Relaxed structures: La2NiCuSi4

In La2NiCuSi4, every Ni atom was replaced by Mn, Co or Pd. Each began in the structure of La2NiCuSi4, and the atoms and the lattice relaxed within its symmetry.

La2CoCuSi4 (Amm2), relaxed in PBEsol (VASP):
{"group": "Amm2", "cell": {"a": 4.084, "b": 4.2, "c": 16.565}, "sites": [["Co", "2a", 0, 0, 0.7915], ["Cu", "2b", 0.5, 0, 0.4311], ["La", "2a", 0, 0, 0.9986], ["La", "2b", 0.5, 0, 0.2134], ["Si", "2a", 0, 0, 0.3536], ["Si", "2a", 0, 0, 0.6533], ["Si", "2b", 0.5, 0, 0.5724], ["Si", "2b", 0.5, 0, 0.8542]]}

La2PdCuSi4 (Amm2), relaxed in r2SCAN (VASP):
{"group": "Amm2", "cell": {"a": 4.167, "b": 4.314, "c": 17.105}, "sites": [["Cu", "2b", 0.5, 0, 0.432], ["La", "2a", 0, 0, 0.9999], ["La", "2b", 0.5, 0, 0.2099], ["Pd", "2a", 0, 0, 0.7895], ["Si", "2a", 0, 0, 0.359], ["Si", "2a", 0, 0, 0.6449], ["Si", "2b", 0.5, 0, 0.5715], ["Si", "2b", 0.5, 0, 0.8615]]}

La2PdCuSi4 (Amm2), relaxed in PBEsol (VASP):
{"group": "Amm2", "cell": {"a": 4.145, "b": 4.258, "c": 16.931}, "sites": [["Cu", "2b", 0.5, 0, 0.4321], ["La", "2a", 0, 0, 0.0002], ["La", "2b", 0.5, 0, 0.21], ["Pd", "2a", 0, 0, 0.789], ["Si", "2a", 0, 0, 0.359], ["Si", "2a", 0, 0, 0.645], ["Si", "2b", 0.5, 0, 0.5713], ["Si", "2b", 0.5, 0, 0.8616]]}

La2PdCuSi4 (Amm2), held on the lattice of La2NiCuSi4, relaxed in r2SCAN (VASP):
{"group": "Amm2", "cell": {"a": 4.102, "b": 4.25, "c": 16.806}, "sites": [["Cu", "2b", 0.5, 0, 0.4321], ["La", "2a", 0, 0, 0.0007], ["La", "2b", 0.5, 0, 0.2096], ["Pd", "2a", 0, 0, 0.7888], ["Si", "2a", 0, 0, 0.3592], ["Si", "2a", 0, 0, 0.6444], ["Si", "2b", 0.5, 0, 0.5713], ["Si", "2b", 0.5, 0, 0.8621]]}

La2PdCuSi4 (Amm2), held on the lattice of La2NiCuSi4, relaxed in PBEsol (VASP):
{"group": "Amm2", "cell": {"a": 4.082, "b": 4.193, "c": 16.645}, "sites": [["Cu", "2b", 0.5, 0, 0.4322], ["La", "2a", 0, 0, 0.001], ["La", "2b", 0.5, 0, 0.2098], ["Pd", "2a", 0, 0, 0.7884], ["Si", "2a", 0, 0, 0.3593], ["Si", "2a", 0, 0, 0.6444], ["Si", "2b", 0.5, 0, 0.5711], ["Si", "2b", 0.5, 0, 0.8621]]}
